Relaxed structures: Ag3Ni3TeO8

One point defect at a time was put into Ag3Ni3TeO8: O vacancy (next to 2 Ni and 1 Te); Ni-on-Ag antisite (site 1 of 2); Ag vacancy (site 2 of 2). The perfect cell has 30 atoms. Its lattice was held, and the atoms relaxed.

Ag3Ni3TeO8 (C2/m), spin-polarized, relaxed in r2SCAN:
{"group": "C2/m", "cell": {"a": 10.349, "b": 6.021, "c": 7.245, "beta": 120.92}, "sites": [["Ag", "2a", 0, 0, 0], ["Ag", "4e", 0.25, 0.25, 0], ["Ni", "2c", 0, 0, 0.5], ["Ni", "4f", 0.25, 0.25, 0.5], ["O", "4i", 0.0973, 0.5, 0.3362], ["O", "4i", 0.1137, 0, 0.343], ["O", "8j", 0.1395, 0.2594, 0.666], ["Te", "2d", 0, 0.5, 0.5]]}

Ag3Ni3TeO8 (C2/m), spin-polarized, relaxed in PBEsol:
{"group": "C2/m", "cell": {"a": 10.302, "b": 6.0, "c": 7.142, "beta": 120.08}, "sites": [["Ag", "2a", 0, 0, 0], ["Ag", "4e", 0.25, 0.25, 0], ["Ni", "2c", 0, 0, 0.5], ["Ni", "4f", 0.25, 0.25, 0.5], ["O", "4i", 0.1044, 0.5, 0.3383], ["O", "4i", 0.1138, 0, 0.3433], ["O", "8j", 0.1387, 0.2535, 0.6671], ["Te", "2d", 0, 0.5, 0.5]]}

A neutral O vacancy (next to 2 Ni and 1 Te) in Ag3Ni3TeO8 (C2/m), 30-atom cell, spin-polarized, relaxed in r2SCAN:
29
Lattice="0 -6.0211 0 -1.3981 3.0106 -6.2275 10.3486 0 0.0889" pbc="T T T"
Ag 1.281 -1.543 -6.148
Ag 3.772 0 -6.149
Ag 1.281 1.543 -6.148
O 8.639 0 -4.159
O 8.853 -3.011 -4.061
O 1.091 -1.499 -4.103
O 6.199 -1.451 -4.124
O 1.091 1.499 -4.103
O 6.199 1.451 -4.124
O 3.601 0 -3.987
O 3.392 -3.011 -3.945
Ni -0.716 -1.446 -3.242
Ni -0.716 1.446 -3.242
Ni 7.066 -3.011 -3.088
Ni 1.909 0 -3.063
Te 7.033 0 -3.102
Ni 4.45 -4.502 -3.029
Ni 4.45 -1.519 -3.029
Te 1.778 -3.011 -2.892
O 0.205 0 -2.163
O 7.911 -4.587 -2.075
O 5.3 -3.011 -2.066
O 7.911 -1.434 -2.075
O 2.765 -4.566 -1.976
O 2.765 -1.455 -1.976
O 5.465 0 -2.04
Ag 7.754 -4.528 0.016
Ag 7.754 -1.493 0.016
Ag 0.05 0 -0.037

A neutral O vacancy (next to 2 Ni and 1 Te) in Ag3Ni3TeO8 (C2/m), 30-atom cell, spin-polarized, relaxed in PBEsol (doubtful):
29
Lattice="0 -6.0002 0 -1.4547 3.0001 -6.2083 10.3004 0 0.1935" pbc="T T T"
Ag 3.735 0 -6.078
Ag 1.231 -1.558 -6.011
Ag 1.231 1.558 -6.011
O 8.292 0 -4.51
O 6.017 -1.537 -4.061
O 6.017 1.537 -4.061
O 8.939 -3 -3.854
O 0.982 -1.51 -3.948
O 3.655 0 -3.936
O 0.982 1.51 -3.948
O 3.312 -3 -3.834
Te 6.983 0 -3.19
Ni -0.708 -1.48 -3.149
Ni -0.708 1.48 -3.149
Ni 4.411 -4.499 -2.959
Ni 7.001 -3 -3.031
Ni 4.411 -1.502 -2.959
Ni 1.871 0 -2.959
Te 1.734 -3 -2.682
O -0.046 0 -2.174
O 7.91 -4.563 -2.103
O 7.91 -1.438 -2.103
O 5.218 -3 -2.009
O 5.452 0 -2.01
O 2.832 -4.608 -1.879
O 2.832 -1.393 -1.879
Ag 7.766 -4.525 0.03
Ag 7.766 -1.476 0.03
Ag 0.029 0 -0.001

A neutral Ni-on-Ag antisite (site 1 of 2) in Ag3Ni3TeO8 (C2/m), 30-atom cell, spin-polarized, relaxed in r2SCAN:
{"group": "C2/m", "cell": {"a": 12.765, "b": 6.021, "c": 10.349, "beta": 103.15}, "sites": [["Ag", "2d", 0, 0.5, 0.5], ["Ag", "8j", 0.005, 0.2506, 0.7517], ["Ni", "2a", 0, 0, 0], ["Ni", "4e", 0.25, 0.25, 0], ["Ni", "4f", 0.25, 0.25, 0.5], ["Ni", "4i", 0.2436, 0, 0.2491], ["O", "4i", 0.1429, 0, 0.0498], ["O", "4i", 0.1677, 0.5, 0.0671], ["O", "4i", 0.1711, 0, 0.5726], ["O", "4i", 0.1726, 0.5, 0.5576], ["O", "8j", 0.1623, 0.261, 0.3063], ["O", "8j", 0.1726, 0.2447, 0.8065], ["Te", "4i", 0.245, 0.5, 0.2482]]}

A neutral Ni-on-Ag antisite (site 1 of 2) in Ag3Ni3TeO8 (C2/m), 30-atom cell, spin-polarized, relaxed in PBEsol (doubtful):
{"group": "C2/m", "cell": {"a": 12.753, "b": 6.0, "c": 10.302, "beta": 104.26}, "sites": [["Ag", "2d", 0, 0.5, 0.5], ["Ag", "8j", 0.0064, 0.2503, 0.759], ["Ni", "2a", 0, 0, 0], ["Ni", "4e", 0.25, 0.25, 0], ["Ni", "4f", 0.25, 0.25, 0.5], ["Ni", "4i", 0.2407, 0, 0.2475], ["O", "4i", 0.1456, 0, 0.0492], ["O", "4i", 0.1693, 0.5, 0.0591], ["O", "4i", 0.1727, 0, 0.5673], ["O", "4i", 0.1736, 0.5, 0.5596], ["O", "8j", 0.1608, 0.2554, 0.3046], ["O", "8j", 0.174, 0.2521, 0.8074], ["Te", "4i", 0.2443, 0.5, 0.2475]]}

A neutral Ag vacancy (site 2 of 2) in Ag3Ni3TeO8 (C2/m), 30-atom cell, spin-polarized, relaxed in r2SCAN:
29
Lattice="0 -6.0211 0 -1.3981 3.0106 -6.2275 10.3486 0 0.0889" pbc="T T T"
Ag 3.721 -0.037 -6.126
O 1.064 1.59 -4.163
O 8.833 -2.907 -4.058
O 1.222 -1.514 -4.147
O 6.228 -1.441 -4.071
O 6.268 1.439 -4.096
O 3.595 -3.108 -4.006
O 8.714 -0.061 -4.045
O 3.59 0.059 -3.962
Ni -0.666 -1.495 -3.192
Ni -0.702 1.528 -3.171
Te 1.888 -3.011 -3.092
Ni 1.888 0 -3.092
Ni 4.442 -4.526 -2.991
Ni 7.062 -3.011 -3.047
Ni 4.479 -1.528 -3.012
Te 7.062 0 -3.047
O 0.181 -2.914 -2.177
O 0.186 -0.059 -2.221
O 7.897 -4.58 -2.023
O 2.554 -4.507 -2.037
O 5.292 -3.114 -2.037
O 2.713 -1.59 -2.02
O 7.857 -1.439 -1.998
O 5.411 0.061 -2.049
Ag 0.055 -5.984 -0.057
Ag 2.587 -1.505 0.022
Ag 7.761 -4.516 0.067
Ag 7.761 -1.505 0.067

A neutral Ag vacancy (site 2 of 2) in Ag3Ni3TeO8 (C2/m), 30-atom cell, spin-polarized, relaxed in PBEsol:
29
Lattice="0 -6.0002 0 -1.4547 3.0001 -6.2083 10.3004 0 0.1935" pbc="T T T"
Ag 3.695 0.012 -6.083
O 1.105 -1.487 -4.068
O 1.02 1.545 -4.139
O 3.566 -3.001 -3.983
O 6.184 -1.479 -4.006
O 6.177 1.478 -3.998
O 8.736 -3.001 -3.91
O 3.569 -0.015 -3.943
O 8.679 0.004 -3.926
Te 1.848 -3 -3.056
Ni -0.699 -1.503 -3.149
Ni 1.848 0 -3.056
Ni -0.726 1.507 -3.132
Ni 4.395 -4.497 -2.962
Ni 6.998 -3 -2.959
Ni 4.421 -1.507 -2.98
Te 6.998 0 -2.959
O 0.126 0.015 -2.169
O 0.13 -2.999 -2.128
O 2.59 -4.513 -2.043
O 5.26 -2.999 -2.008
O 2.676 -1.545 -1.972
O 5.317 -0.004 -1.992
O 7.812 -4.521 -1.912
O 7.819 -1.478 -1.92
Ag 2.575 -1.5 0.048
Ag 0 -0.012 -0.028
Ag 7.725 -4.5 0.145
Ag 7.725 -1.5 0.145
